Relaxed structures: YAl3Ga2N6

Biaxial strain was applied to YAl3Ga2N6 in the (0001) plane. Positive strain is tensile. The atoms and the rest of the lattice relaxed, so that the only stress is the imposed one.

YAl3Ga2N6 (P3m1), -1.2% biaxial strain in the (0001) plane, relaxed in PBEsol:
{"group": "P3m1", "cell": {"a": 2.976, "c": 14.787}, "sites": [["Al", "1a", 0, 0, 0.5032], ["Al", "1a", 0, 0, 0.9901], ["Al", "1c", "2/3", "1/3", 0.3459], ["Ga", "1b", "1/3", "2/3", 0.6639], ["Ga", "1c", "2/3", "1/3", 0.829], ["N", "1a", 0, 0, 0.2705], ["N", "1a", 0, 0, 0.7464], ["N", "1b", "1/3", "2/3", 0.4248], ["N", "1b", "1/3", "2/3", 0.9125], ["N", "1c", "2/3", "1/3", 0.0655], ["N", "1c", "2/3", "1/3", 0.5802], ["Y", "1b", "1/3", "2/3", 0.168]]}

YAl3Ga2N6 (P3m1), -2.4% biaxial strain in the (0001) plane, relaxed in PBEsol:
{"group": "P3m1", "cell": {"a": 2.94, "c": 14.844}, "sites": [["Al", "1a", 0, 0, 0.5032], ["Al", "1a", 0, 0, 0.9899], ["Al", "1c", "2/3", "1/3", 0.3462], ["Ga", "1b", "1/3", "2/3", 0.6638], ["Ga", "1c", "2/3", "1/3", 0.8289], ["N", "1a", 0, 0, 0.2709], ["N", "1a", 0, 0, 0.7463], ["N", "1b", "1/3", "2/3", 0.425], ["N", "1b", "1/3", "2/3", 0.9124], ["N", "1c", "2/3", "1/3", 0.0652], ["N", "1c", "2/3", "1/3", 0.5801], ["Y", "1b", "1/3", "2/3", 0.1681]]}

YAl3Ga2N6 (P3m1), -3.6% biaxial strain in the (0001) plane, relaxed in PBEsol:
{"group": "P3m1", "cell": {"a": 2.903, "c": 14.909}, "sites": [["Al", "1a", 0, 0, 0.5031], ["Al", "1a", 0, 0, 0.9899], ["Al", "1c", "2/3", "1/3", 0.3464], ["Ga", "1b", "1/3", "2/3", 0.6636], ["Ga", "1c", "2/3", "1/3", 0.8289], ["N", "1a", 0, 0, 0.2715], ["N", "1a", 0, 0, 0.7462], ["N", "1b", "1/3", "2/3", 0.4252], ["N", "1b", "1/3", "2/3", 0.9122], ["N", "1c", "2/3", "1/3", 0.0647], ["N", "1c", "2/3", "1/3", 0.5801], ["Y", "1b", "1/3", "2/3", 0.1682]]}

YAl3Ga2N6 (P3m1), -3.6% biaxial strain in the (0001) plane, other dimensions held, relaxed in PBEsol:
{"group": "P3m1", "cell": {"a": 2.903, "c": 14.73}, "sites": [["Al", "1a", 0, 0, 0.5033], ["Al", "1a", 0, 0, 0.9896], ["Al", "1c", "2/3", "1/3", 0.3466], ["Ga", "1b", "1/3", "2/3", 0.6637], ["Ga", "1c", "2/3", "1/3", 0.8287], ["N", "1a", 0, 0, 0.2715], ["N", "1a", 0, 0, 0.7462], ["N", "1b", "1/3", "2/3", 0.4253], ["N", "1b", "1/3", "2/3", 0.9122], ["N", "1c", "2/3", "1/3", 0.0646], ["N", "1c", "2/3", "1/3", 0.5801], ["Y", "1b", "1/3", "2/3", 0.1681]]}
